Tetragonal In7AlP8 from first principles

This crystal was built from In7AlN8 (P-42m; itself made from Ga3AlN4 by substitution) by replacing N by P.

Structure relaxed by r2SCAN in the program VASP. Also run on that structure: the hybrid HSE06 (VASP). Relaxed separately: PBE (VASP).

Computing times, on virtual CPUs of a shared server
Method | k-points | One run
r2SCAN (VASP) | 5×5×2 | not given
r2SCAN (GPAW) | 5×5×2 | 18 min on 8 CPUs
PBE (VASP) | 5×5×2 | not given
SCAN (VASP) | 5×5×2 | not given
HSE06 (VASP) | 3×3×1 | not given
One run is the wall time to compute the 16-atom cell from scratch, at fixed geometry with those k-points, plus any analysis of its bands, orbitals and charges, which differs between methods.

The formation energy's elemental references include orthorhombic P.

The crystal is tetragonal (P-42m). Its primitive cell in POSCAR format:
In7AlP8
1.0
0 -5.8468 0
5.8468 0 0
0 0 11.6915
P Al In
8 1 7
Direct
0.2512 0.7488 0.3724
0.7488 0.2512 0.3724
0.2374 0.2374 0.1168
0.7626 0.7626 0.1168
0.2374 0.7626 0.8832
0.7626 0.2374 0.8832
0.2512 0.2512 0.6276
0.7488 0.7488 0.6276
0 0 0
0.5 0 0.2449
0 0.5 0.2449
0.5 0.5 0
0 0 0.5
0.5 0 0.7551
0 0.5 0.7551
0.5 0.5 0.5

Al has 4 P at 2.39 Å; In has 4 P at 2.54 to 2.56 Å.

Band gap (eV): r2SCAN gives 1.35, HSE06 gives 1.69, PBE gives 0.73
Formation energy (eV/atom): r2SCAN gives −0.414, PBE gives −0.279
Volume per atom (Å³): r2SCAN gives 24.98, PBE gives 25.63
Harmonic-mean electron mass (m_e): r2SCAN gives 0.099, PBE gives 0.061
Harmonic-mean hole mass (m_e): r2SCAN gives 0.21, PBE gives 0.15

In r2SCAN the gap is direct; the valence edge is mainly P p; the conduction edge is mainly P s and In s. The tight-binding model GFN1-xTB has no result, as it failed a test of convergence.

At 0 K, the machine-learned potential PET-OMat-S finds no imaginary vibration in a supercell of 64 atoms.